Relaxed structures: LaScAgGa

The outermost plane of Ga on both faces of a (110) film of LaScAgGa was replaced by Al, In or Sn. The film has 20 atoms in its cell. They relaxed, at the in-plane lattice that an earlier step gave it.

A (110) film of LaScAgGa, about 13 Å thick, relaxed in PBEsol:
20
Lattice="7.1512 0 0 0 5.0566 0 0 0 23.1132" pbc="T T F"
La 3.594 2.528 6.215
Ga 1.629 0 6.588
Ag 5.597 0 6.79
Sc 0.018 2.528 6.806
Ag 2.053 2.528 8.744
Sc 3.583 0 8.878
Ga 5.225 2.528 8.927
La 0.013 0 9.331
Ga 1.925 0 11.557
Ag 5.033 0 11.557
La 3.427 2.528 11.557
Sc 6.974 2.528 11.557
La 0.013 0 13.782
Sc 3.583 0 14.235
Ga 5.225 2.528 14.186
Ag 2.053 2.528 14.369
Ag 5.597 0 16.323
Sc 0.018 2.528 16.307
Ga 1.629 0 16.525
La 3.594 2.528 16.899

A (110) film of LaScAgGa, about 13 Å thick, with Al for the outermost Ga, relaxed in PBEsol:
20
Lattice="7.1512 0 0 0 5.0566 0 0 0 23.6837" pbc="T T F"
La 3.642 2.528 6.47
Al 1.61 0 6.826
Ag 5.62 0 7.073
Sc 7.145 2.528 7.094
Ag 2.069 2.528 8.961
Sc 3.591 0 9.168
Ga 5.215 2.528 9.222
La 0.013 0 9.63
Ga 1.922 0 11.842
Ag 5.016 0 11.842
La 3.395 2.528 11.842
Sc 6.946 2.528 11.842
La 0.013 0 14.054
Sc 3.591 0 14.516
Ga 5.215 2.528 14.461
Ag 2.069 2.528 14.722
Ag 5.62 0 16.611
Sc 7.145 2.528 16.589
Al 1.61 0 16.858
La 3.642 2.528 17.214

A (110) film of LaScAgGa, about 13 Å thick, with In for the outermost Ga, relaxed in PBEsol:
20
Lattice="7.1512 0 0 0 5.0566 0 0 0 23.6837" pbc="T T F"
La 3.703 2.528 6.443
In 1.611 0 6.673
Ag 5.578 0 7.079
Sc 7.126 2.528 7.108
Ag 2.095 2.528 8.944
Sc 3.593 0 9.195
Ga 5.21 2.528 9.235
La 0.01 0 9.623
Ga 1.904 0 11.842
Ag 5.014 0 11.842
La 3.382 2.528 11.842
Sc 6.936 2.528 11.842
La 0.01 0 14.06
Ga 5.21 2.528 14.449
Sc 3.593 0 14.489
Ag 2.095 2.528 14.74
Ag 5.578 0 16.605
Sc 7.126 2.528 16.575
In 1.611 0 17.01
La 3.703 2.528 17.241

A (110) film of LaScAgGa, about 13 Å thick, with Sn for the outermost Ga, relaxed in PBEsol:
20
Lattice="7.1512 0 0 0 5.0566 0 0 0 23.6837" pbc="T T F"
La 3.637 2.528 6.455
Sn 1.591 0 6.616
Ag 5.58 0 7.055
Sc 0.008 2.528 7.097
Ag 2.088 2.528 9.065
Sc 3.612 0 9.184
Ga 5.221 2.528 9.229
La 0.006 0 9.601
Ga 1.903 0 11.842
Ag 5.009 0 11.842
La 3.426 2.528 11.842
Sc 6.962 2.528 11.842
La 0.006 0 14.083
Sc 3.612 0 14.499
Ga 5.221 2.528 14.454
Ag 2.088 2.528 14.619
Ag 5.58 0 16.628
Sc 0.008 2.528 16.586
Sn 1.591 0 17.067
La 3.637 2.528 17.229
